Relaxed structures: CTa2

One point defect at a time was put into CTa2: C vacancy; Ta vacancy. The perfect cell has 27 atoms. Its lattice was held, and the atoms relaxed.

A neutral C vacancy in CTa2 (P-3m1), 27-atom cell, relaxed in PBEsol (VASP):
{"group": "R-3m", "cell": {"a": 9.291, "c": 14.77}, "sites": [["C", "6c", 0, 0, 0.3328], ["C", "18f", 0, 0.3324, 0], ["Ta", "18h", 0.1085, 0.5542, 0.753], ["Ta", "18h", 0.1095, 0.5548, 0.417], ["Ta", "18h", 0.1109, 0.5554, 0.0846]]}

A neutral Ta vacancy in CTa2 (P-3m1), 27-atom cell, relaxed in PBEsol (VASP):
{"group": "R3m", "cell": {"a": 9.291, "c": 14.77}, "sites": [["C", "9b", 0.1055, 0.5527, 0.8907], ["C", "9b", 0.1085, 0.5543, 0.5544], ["C", "9b", 0.1092, 0.5546, 0.2222], ["Ta", "3a", 0, 0, 0.4709], ["Ta", "3a", 0, 0, 0.8061], ["Ta", "9b", 0.2182, 0.1091, 0.3036], ["Ta", "9b", 0.221, 0.1105, 0.6424], ["Ta", "9b", 0.2221, 0.111, 0.9725], ["Ta", "18c", 0.0021, 0.3299, 0.138]]}
